HfMoSi2C4 (P3m1)

The starting structure is that of SiC (P6_3mc), with 1/4 of the Si replaced by Mo and 1/4 of the Si replaced by Hf in one ordered arrangement.

We optimised the atoms and lattice with plane-wave r2SCAN in our DFT code, keeping the symmetry. For comparison we relaxed it with PBE (our DFT code) and the machine-learned potential PET-OMat-S.

Computing times, on virtual CPUs of a shared Intel Xeon (Granite Rapids) server
Method | k-points | One run
r2SCAN (our DFT code) | 13×13×4 | 2.3 min on 1 CPU
r2SCAN (VASP) | 13×13×4 | not given
PBE (our DFT code) | 13×13×4 | 74 s on 1 CPU
PET-OMat-S | n/a | under 1 s on 1 CPU
One run is the wall time to compute the 8-atom cell from scratch, at fixed geometry with those k-points, plus any analysis of its bands, orbitals and charges, which differs between methods.

The density of states is a broadened average over interpolated bands, and can be 20% or more from the value at the Fermi level itself. The orbitals' densities at the program's own Fermi level add up to more than the r2SCAN density of states. Two such values in three are over 10% too low, and some by half. The formation energy's elemental references include diamond-cubic C. The k-mesh alone can make changes of about 3% in the density of states, so its trend here is hardly resolved.

The crystal is trigonal (P3m1). Its primitive cell in JSON:
{"lattice_angstrom": [[-1.6119, 2.792, 0.0], [-1.6119, -2.792, 0.0], [0.0, 0.0, 10.9641]], "species": ["C", "C", "C", "C", "Si", "Si", "Mo", "Hf"], "fractional": [[0.0, 0.0, 0.7303], [0.6667, 0.3333, 0.2803], [0.3333, 0.6667, 0.5039], [0.3333, 0.6667, 0.9923], [0.6667, 0.3333, 0.4484], [0.3333, 0.6667, 0.6775], [0.0, 0.0, 0.9234], [0.3333, 0.6667, 0.1959]]}

Property | Method and value
Formation energy (eV/atom) | r2SCAN gives −0.018, PBE gives 0.058, PET-OMat-S gives 0.057
Volume per atom (Å³) | r2SCAN gives 12.34, PBE gives 12.49, PET-OMat-S gives 12.47
Bulk modulus (GPa) | PET-OMat-S gives 182
Density of states at E_F (states/eV per atom) | r2SCAN gives 0.24, PBE gives 0.26

It has no band gap in r2SCAN, and the states at the Fermi level are mainly Mo d.

At 0 K, PET-OMat-S finds no imaginary vibration in a supercell of 32 atoms.